Monoclinic Zr2SiGe from first principles

The starting structure is that of ZrSi (Pnma), with 1/2 of the Si replaced by Ge in one ordered arrangement.

How was it computed?
Structure relaxed by PBE in the program GPAW. Relaxed separately: the machine-learned potential PET-OMAD-S.

Computing times, on virtual CPUs of a shared server
Method | k-points | One run
PBE (GPAW) | 7×10×5 | 3 min on 6 CPUs
r2SCAN (VASP) | 7×10×5 | not given
PET-OMAD-S | n/a | under 1 s on 1 CPU
One run is the wall time to compute the 8-atom cell from scratch, at fixed geometry with those k-points, plus any analysis of its bands, orbitals and charges, which differs between methods.

The density of states is a broadened average over interpolated bands, and can be 20% or more from the value at the Fermi level itself.

Where are the atoms?
data_Zr2SiGe
_symmetry_space_group_name_H-M 'P21/m'
_symmetry_Int_Tables_number 11
_cell_length_a 5.364
_cell_length_b 3.858
_cell_length_c 7.079
_cell_angle_alpha 90
_cell_angle_beta 90.24
_cell_angle_gamma 90
loop_
_atom_site_label
_atom_site_fract_x
_atom_site_fract_y
_atom_site_fract_z
Si1 0.637 0.75 0.0418
Ge1 0.1552 0.25 0.4516
Zr1 0.1254 0.75 0.1691
Zr2 0.6319 0.25 0.315

What is known of its stability?
At 0 K, PET-OMAD-S finds no imaginary vibration in a supercell of 32 atoms.

What does the calculation predict?
Formation energy (eV/atom): PBE gives −0.889, PET-OMAD-S gives −0.971
Volume per atom (Å³): PBE gives 18.31, PET-OMAD-S gives 17.79
Bulk modulus (GPa): PET-OMAD-S gives 131
Density of states at E_F (states/eV per atom): PBE gives 0.26

It has no band gap in PBE, and the states at the Fermi level are mainly Zr d.